Relaxed structures: Cd3HgSe2Te2

In Cd3HgSe2Te2, one Te atom in 8 was replaced by S, As or Sb. All runs used one cell of 32 atoms, in which the atoms and the lattice relaxed.

Cd3HgSe2Te2 (Cmm2), relaxed in HSEsol:
{"group": "Cmm2", "cell": {"a": 8.881, "b": 8.89, "c": 6.262}, "sites": [["Cd", "2b", 0, 0.5, 0.0266], ["Cd", "4c", 0.25, 0.25, 0.4822], ["Hg", "2a", 0, 0, 0.0052], ["Se", "4d", 0.248, 0, 0.2516], ["Te", "4e", 0, 0.2542, 0.7503]]}

S substituting for Te in Cd3HgSe2Te2 (Cmm2), 1 in 8, relaxed in r2SCAN:
32
Lattice="8.9378 0 6.2979 -8.9318 0 6.2895 0.003 -8.9342 6.2937" pbc="T T T"
Te 2.182 -4.475 4.723
Te -6.689 0 4.716
Te -2.276 0 4.719
Te 2.331 0 4.72
S 6.676 0 4.728
Hg -4.458 -4.42 6.326
Hg 0.033 0 6.308
Cd 4.656 0 6.325
Cd -0.02 -4.434 6.503
Cd -4.483 0 6.478
Se -0.027 -6.742 7.838
Se 4.497 -2.219 7.824
Se 8.908 -2.192 7.842
Se 4.5 -6.712 7.939
Se -4.435 -2.222 7.935
Se -0.031 -2.185 7.931
Cd -2.241 -6.677 9.324
Cd 2.205 -6.705 9.312
Cd 6.694 -2.257 9.328
Cd -6.73 -2.229 9.308
Cd 2.267 -2.224 9.293
Cd -2.233 -2.053 9.474
Te 2.185 -4.459 11.017
Te 6.753 -4.516 11.008
Te -2.182 -4.419 11.004
Hg -0.115 0 12.486
Hg -4.455 -4.514 12.619
Cd -0.017 -4.5 12.796
Se 4.5 -6.715 14.117
Se -0.028 -6.749 14.225
Cd 2.27 -6.71 15.586
Cd -2.23 -6.881 15.767

S substituting for Te in Cd3HgSe2Te2 (Cmm2), 1 in 8, relaxed in PBEsol:
32
Lattice="8.8494 0 6.2438 -8.8435 0 6.2355 0.0029 -8.8505 6.2397" pbc="T T T"
Te 2.165 -4.433 4.682
Te -6.623 0 4.674
Te -2.252 0 4.677
Te 2.302 0 4.678
S 6.614 0 4.687
Hg 4.436 -4.47 6.287
Hg -4.41 -4.38 6.283
Hg 0.03 0 6.268
Cd 4.606 0 6.26
Cd -0.017 -4.392 6.438
Cd -4.439 0 6.415
Se -0.026 -6.679 7.766
Se 4.452 -2.198 7.753
Se 8.82 -2.172 7.77
Se 4.455 -6.649 7.869
Se -4.392 -2.202 7.865
Se -0.031 -2.166 7.862
Cd -2.219 -6.617 9.245
Cd 2.182 -6.642 9.234
Cd -6.665 -2.209 9.23
Cd 2.245 -2.203 9.218
Cd 6.627 -2.234 9.249
Cd -2.212 -2.035 9.396
Te 6.686 -4.471 10.91
Te -2.16 -4.38 10.906
Te 2.168 -4.417 10.922
Hg -0.119 0 12.387
Cd -0.014 -4.458 12.678
Se 4.455 -6.652 13.992
Se -0.028 -6.684 14.102
Cd 2.248 -6.648 15.457
Cd -2.209 -6.815 15.635

S substituting for Te in Cd3HgSe2Te2 (Cmm2), 1 in 8, relaxed in HSEsol:
32
Lattice="8.8291 0 6.2236 -8.8265 0 6.2199 0.0013 -8.8214 6.2218" pbc="T T T"
Te 2.172 -4.417 4.67
Te -2.236 0 4.667
Te 2.286 0 4.669
S 6.607 0 4.673
Hg 8.699 0 6.148
Cd 4.594 0 6.232
Hg 4.424 -4.452 6.286
Hg -4.403 -4.369 6.284
Hg 0.03 0 6.264
Cd -0.017 -4.38 6.402
Cd -4.433 0 6.379
Se -0.028 -6.654 7.743
Se 4.44 -2.188 7.732
Se 8.8 -2.167 7.745
Se 4.443 -6.63 7.84
Se -4.385 -2.191 7.838
Se -0.032 -2.163 7.835
Cd -2.214 -6.593 9.22
Cd 2.177 -6.622 9.205
Cd -6.651 -2.2 9.203
Cd 2.236 -2.196 9.191
Cd 6.614 -2.228 9.222
Cd -2.208 -2.031 9.364
Te 6.655 -4.457 10.882
Te -2.173 -4.364 10.88
Te 2.173 -4.404 10.892
Te 2.201 0 10.889
Cd -0.016 -4.441 12.624
Se 4.442 -6.633 13.954
Se -0.03 -6.658 14.057
Cd 2.238 -6.626 15.413
Cd -2.207 -6.79 15.586

S substituting for Te in Cd3HgSe2Te2 (Cmm2), 1 in 8, relaxed in HSE06:
32
Lattice="8.9403 0 6.3085 -8.9369 0 6.3037 0.0017 -8.937 6.3061" pbc="T T T"
Te 2.201 -4.475 4.734
Te -2.263 0 4.731
Te 2.311 0 4.732
S 6.691 0 4.736
Hg 8.816 0 6.234
Hg 0.027 0 6.348
Cd 4.65 0 6.315
Hg 4.481 -4.506 6.366
Hg -4.458 -4.431 6.364
Cd -0.017 -4.439 6.488
Cd -4.487 0 6.467
Se 4.496 -2.215 7.839
Se -0.027 -6.739 7.85
Se 4.499 -6.718 7.944
Se -4.44 -2.219 7.942
Se -0.031 -2.194 7.94
Se 8.911 -2.199 7.853
Cd -2.242 -6.681 9.345
Cd 2.208 -6.709 9.332
Cd 6.697 -2.256 9.347
Cd -6.731 -2.228 9.329
Cd 2.263 -2.224 9.317
Cd -2.236 -2.058 9.492
Te 2.202 -4.462 11.04
Te 6.738 -4.515 11.03
Te -2.201 -4.422 11.028
Te 2.23 0 11.036
Cd -0.016 -4.498 12.794
Se 4.498 -6.722 14.145
Se -0.029 -6.743 14.246
Cd 2.264 -6.713 15.623
Cd -2.234 -6.879 15.798

As substituting for Te in Cd3HgSe2Te2 (Cmm2), 1 in 8, relaxed in r2SCAN:
32
Lattice="8.9077 0 6.383 -8.8948 0 6.3647 0.0065 -8.9006 6.3738" pbc="T T T"
Se 0.009 -2.168 1.574
As 6.545 0 4.73
Te -2.159 -4.483 4.774
Te 2.185 -4.445 4.78
Te -6.678 0 4.824
Te -2.262 0 4.783
Te 2.313 0 4.801
Hg 8.603 0 6.209
Hg -4.435 -4.454 6.391
Hg 4.466 -4.447 6.4
Hg 0.025 0 6.416
Cd 4.623 0 6.487
Cd 0.006 -4.453 6.583
Cd -4.463 0 6.572
Se 0.016 -6.733 7.948
Se -4.424 -6.676 7.972
Se 4.484 -6.652 8.001
Se -4.417 -2.249 7.992
Se 0.006 -2.201 8.008
Se 4.477 -2.225 7.981
Cd -2.188 -6.655 9.431
Cd 2.229 -6.691 9.434
Cd -6.672 -2.209 9.424
Cd 6.713 -2.245 9.44
Cd 2.255 -2.197 9.463
Cd -2.21 -2.077 9.534
Te -2.152 -4.418 11.148
Te 2.191 -4.456 11.154
Cd 0.012 -4.447 12.957
Se 0.013 -6.7 14.382
Cd 2.262 -6.704 15.837
Cd -2.204 -6.824 15.908

As substituting for Te in Cd3HgSe2Te2 (Cmm2), 1 in 8, relaxed in PBEsol:
32
Lattice="8.8159 0 6.3271 -8.8045 0 6.311 0.0057 -8.8152 6.3191" pbc="T T T"
Se 0.008 -2.145 1.555
Te -2.138 -4.438 4.73
Te 2.163 -4.402 4.737
Te -2.239 0 4.74
As 6.485 0 4.692
Te -6.611 0 4.782
Te 2.288 0 4.76
Hg 8.532 0 6.174
Hg -4.389 -4.411 6.344
Hg 4.421 -4.405 6.352
Hg 0.022 0 6.368
Cd 4.57 0 6.426
Cd 0.005 -4.409 6.519
Cd -4.417 0 6.51
Se 0.014 -6.67 7.874
Se -4.382 -6.611 7.9
Se 4.437 -6.587 7.93
Se -4.373 -2.228 7.922
Se 0.004 -2.179 7.938
Se 4.428 -2.204 7.908
Cd -6.606 -2.187 9.347
Cd -2.169 -6.593 9.352
Cd 2.204 -6.628 9.355
Cd 2.23 -2.177 9.383
Cd 6.641 -2.222 9.36
Cd -2.19 -2.06 9.454
Te -2.133 -4.377 11.049
Te 2.168 -4.414 11.057
Cd 0.01 -4.406 12.838
Se 0.009 -6.636 14.257
Cd 2.235 -6.638 15.703
Cd -2.184 -6.755 15.773

As substituting for Te in Cd3HgSe2Te2 (Cmm2), 1 in 8, relaxed in HSE06:
32
Lattice="8.9397 0 6.3475 -8.9366 0 6.343 0.0016 -8.9377 6.3452" pbc="T T T"
Se 0.004 -2.191 1.567
As 6.604 0 4.721
Te -2.192 -4.496 4.756
Te 2.206 -4.466 4.762
Te -6.714 0 4.793
Te -2.262 0 4.763
Te 2.297 0 4.776
Hg 8.674 0 6.204
Hg -4.455 -4.467 6.394
Hg 4.483 -4.471 6.396
Hg 0.018 0 6.406
Cd 4.626 0 6.426
Cd -0.001 -4.471 6.53
Cd -4.483 0 6.521
Se -4.451 -6.705 7.931
Se 0.005 -6.747 7.912
Se 4.487 -2.232 7.934
Se 4.492 -6.69 7.96
Se -4.446 -2.248 7.958
Se -0.003 -2.214 7.965
Cd -2.21 -6.687 9.392
Cd 2.23 -6.716 9.393
Cd 6.728 -2.25 9.395
Cd -6.708 -2.222 9.391
Cd 2.253 -2.214 9.412
Cd -2.226 -2.089 9.501
Te 2.208 -4.472 11.107
Te -2.19 -4.441 11.102
Cd 0 -4.467 12.875
Se -0.002 -6.723 14.31
Cd -2.224 -6.849 15.846
Cd 2.255 -6.724 15.757

Sb substituting for Te in Cd3HgSe2Te2 (Cmm2), 1 in 8, relaxed in r2SCAN:
32
Lattice="8.9374 0 6.4092 -8.9337 0 6.4043 0.0018 -8.939 6.4067" pbc="T T T"
Se 0.021 -2.203 1.63
Sb 6.567 0 4.747
Te -2.173 -4.498 4.808
Te 2.187 -4.465 4.801
Te -6.701 0 4.842
Te -2.282 0 4.808
Te 2.321 0 4.826
Hg 4.469 -4.439 6.41
Hg 0.015 0 6.419
Hg 8.721 0 6.36
Cd 0.012 -4.495 6.603
Cd -4.488 0 6.596
Cd 4.544 0 6.633
Se 0.023 -6.736 8.036
Se 4.473 -6.667 7.998
Se -4.463 -2.272 7.995
Se 0.023 -2.224 8.005
Se -4.461 -6.68 8.055
Se 4.475 -2.26 8.058
Cd -2.205 -6.686 9.501
Cd 2.259 -6.715 9.499
Cd 6.731 -2.253 9.503
Cd -6.677 -2.224 9.496
Cd -2.22 -2.191 9.471
Cd 2.235 -2.214 9.522
Te 2.188 -4.474 11.208
Te -2.171 -4.441 11.214
Hg 4.471 -4.5 12.817
Cd 0.014 -4.444 13.009
Se 0.025 -6.715 14.412
Cd -2.218 -6.749 15.878
Cd 2.237 -6.725 15.929

Sb substituting for Te in Cd3HgSe2Te2 (Cmm2), 1 in 8, relaxed in PBEsol:
32
Lattice="8.8436 0 6.3542 -8.8412 0 6.351 0.0012 -8.8529 6.3526" pbc="T T T"
Se 0.019 -2.178 1.61
Sb 6.5 0 4.708
Te -2.152 -4.456 4.764
Te 2.162 -4.42 4.758
Te -6.633 0 4.8
Te -2.258 0 4.766
Te 2.301 0 4.785
Hg 8.647 0 6.319
Hg 4.422 -4.396 6.363
Hg 0.016 0 6.371
Cd 0.009 -4.451 6.541
Cd -4.44 0 6.535
Cd 4.495 0 6.577
Se 4.425 -6.601 7.927
Se -4.417 -2.252 7.926
Se 0.021 -2.201 7.935
Se 0.02 -6.675 7.963
Se -4.417 -6.612 7.985
Se 4.426 -2.241 7.987
Cd 2.233 -6.652 9.42
Cd -2.184 -6.622 9.424
Cd -6.609 -2.201 9.419
Cd -2.199 -2.17 9.393
Cd 2.209 -2.195 9.444
Cd 6.658 -2.231 9.426
Te -2.151 -4.397 11.117
Te 2.163 -4.433 11.111
Hg 4.423 -4.456 12.715
Cd 0.011 -4.402 12.893
Se 0.022 -6.652 14.288
Cd -2.198 -6.683 15.745
Cd 2.21 -6.658 15.797

Sb substituting for Te in Cd3HgSe2Te2 (Cmm2), 1 in 8, relaxed in HSE06:
32
Lattice="8.9659 0 6.391 -8.9669 0 6.3925 -0.0005 -8.9641 6.3917" pbc="T T T"
Se 0.016 -2.221 1.623
Te -2.202 -4.509 4.8
Te 2.209 -4.479 4.794
Te -6.731 0 4.82
Te -2.276 0 4.798
Te 2.305 0 4.81
Sb 6.621 0 4.753
Hg -4.483 -4.502 6.422
Hg 4.483 -4.462 6.421
Hg 0.011 0 6.425
Hg 8.788 0 6.372
Cd 0.007 -4.505 6.563
Cd -4.501 0 6.554
Cd 4.542 0 6.592
Se -4.48 -6.701 8.029
Se 0.016 -6.743 8.015
Se 4.483 -6.698 7.978
Se -4.484 -2.267 7.979
Se 4.486 -2.263 8.029
Se 0.017 -2.234 7.982
Cd -2.221 -6.707 9.48
Cd 2.259 -6.73 9.478
Cd 6.746 -2.258 9.48
Cd -6.708 -2.234 9.479
Cd -2.231 -2.199 9.452
Cd 2.238 -2.228 9.494
Te -2.202 -4.455 11.192
Te 2.208 -4.485 11.186
Cd 0.007 -4.459 12.955
Se 0.017 -6.73 14.374
Cd -2.232 -6.765 15.844
Cd 2.238 -6.736 15.886
